Monoclinic W2RuIr from first principles

This crystal was derived from WIr (Pmma) by replacing 50% of the Ir by Ru in an ordered pattern.

Method
Structure relaxed by r2SCAN in the program VASP. Relaxed separately: the machine-learned potential PET-OMAD-S.

Computing times, on virtual CPUs of a shared AMD EPYC server
Method | k-points | One run
r2SCAN (VASP) | 9×9×9 | not given
MS-B86bl (VASP) | 9×9×9 | not given
PET-OMAD-S | n/a | under 1 s on 1 CPU
PBEsol+DMFT (w2dynamics) | 8×8×8 | 17 min on 8 CPUs
One run is the wall time to compute the 8-atom cell from scratch, at fixed geometry with those k-points, plus any analysis of its bands, orbitals and charges, which differs between methods. DMFT's k-points and times are for primitive cells, which can have fewer atoms, and one run covers its bands and all the iterations of its loop.

The density of states is a broadened average over interpolated bands, and can be 20% or more from the value at the Fermi level itself.

Properties
Property | Method and value
Formation energy (eV/atom) | r2SCAN gives −0.104, PET-OMAD-S gives −0.144
Volume per atom (Å³) | r2SCAN gives 14.88, PET-OMAD-S gives 14.61
Bulk modulus (GPa) | PET-OMAD-S gives 318
Density of states within 0.4 eV of E_F (states/eV per atom) | r2SCAN gives 0.82

It has no band gap in r2SCAN, and the states at the Fermi level are mainly W d and Ru d. Dynamical mean-field theory (PBEsol+DMFT in w2dynamics; U = 4.7 eV and J = 0.62 eV on Ru d) describes the paramagnet at 600 K. Such results depend on U and J. The paramagnet is a Fermi liquid. It has a mass enhancement of 1.0 and no large unscreened d moment.

Stability
At 0 K, PET-OMAD-S finds no imaginary vibration in a supercell of 64 atoms. Its r2SCAN energy of mixing from WIr and WRu in the Pmma structure is −10 meV/atom.

Structure
Monoclinic, C2/m (No. 12), with a = 8.919 Å, b = 5.578 Å, c = 6.537 Å, β = 132.9°
W 8j (0.214, 0.250, 0.178)
Ru 4i (0.031, 0, 0.313)
Ir 4i (0.537, 0, 0.323)